Relaxed structures: Zn2HfGeO6

In Zn2HfGeO6, one Ge atom in 4 was replaced by V or Nb. All runs used one cell of 40 atoms, in which the atoms and the lattice relaxed.

V substituting for Ge in Zn2HfGeO6 (R3), 1 in 4, spin-polarized, relaxed in PBEsol (VASP):
{"group": "R3", "cell": {"a": 10.283, "c": 13.771}, "sites": [["Ge", "9b", 0.0004, 0.4996, 0.0027], ["Hf", "3a", 0, 0, 0.4993], ["Hf", "9b", 0.1663, 0.3339, 0.8317], ["O", "9b", 0.0018, 0.1869, 0.2631], ["O", "9b", 0.017, 0.1646, 0.9278], ["O", "9b", 0.0202, 0.6671, 0.932], ["O", "9b", 0.023, 0.3436, 0.4214], ["O", "9b", 0.0271, 0.8451, 0.4245], ["O", "9b", 0.153, 0.1429, 0.0914], ["O", "9b", 0.1564, 0.6821, 0.4241], ["O", "9b", 0.1684, 0.0215, 0.5968], ["V", "3a", 0, 0, 0.0003], ["Zn", "3a", 0, 0, 0.2232], ["Zn", "3a", 0, 0, 0.7172], ["Zn", "9b", 0.0019, 0.502, 0.2253], ["Zn", "9b", 0.1653, 0.8312, 0.0495]]}

Nb substituting for Ge in Zn2HfGeO6 (R3), 1 in 4, spin-polarized, relaxed in PBEsol (VASP):
{"group": "R3", "cell": {"a": 10.337, "c": 13.883}, "sites": [["Ge", "9b", 0.1663, 0.3342, 0.336], ["Hf", "3a", 0, 0, 0.501], ["Hf", "9b", 0.165, 0.3335, 0.8312], ["Nb", "3a", 0, 0, 0.0022], ["O", "9b", 0.0018, 0.1864, 0.2636], ["O", "9b", 0.0133, 0.1694, 0.9238], ["O", "9b", 0.0218, 0.3445, 0.419], ["O", "9b", 0.0219, 0.6686, 0.9332], ["O", "9b", 0.0306, 0.8481, 0.4253], ["O", "9b", 0.156, 0.6814, 0.4235], ["O", "9b", 0.1565, 0.1518, 0.094], ["O", "9b", 0.1685, 0.0232, 0.5961], ["Zn", "3a", 0, 0, 0.2349], ["Zn", "3a", 0, 0, 0.7185], ["Zn", "9b", 0.0066, 0.507, 0.2239], ["Zn", "9b", 0.1688, 0.8278, 0.0487]]}
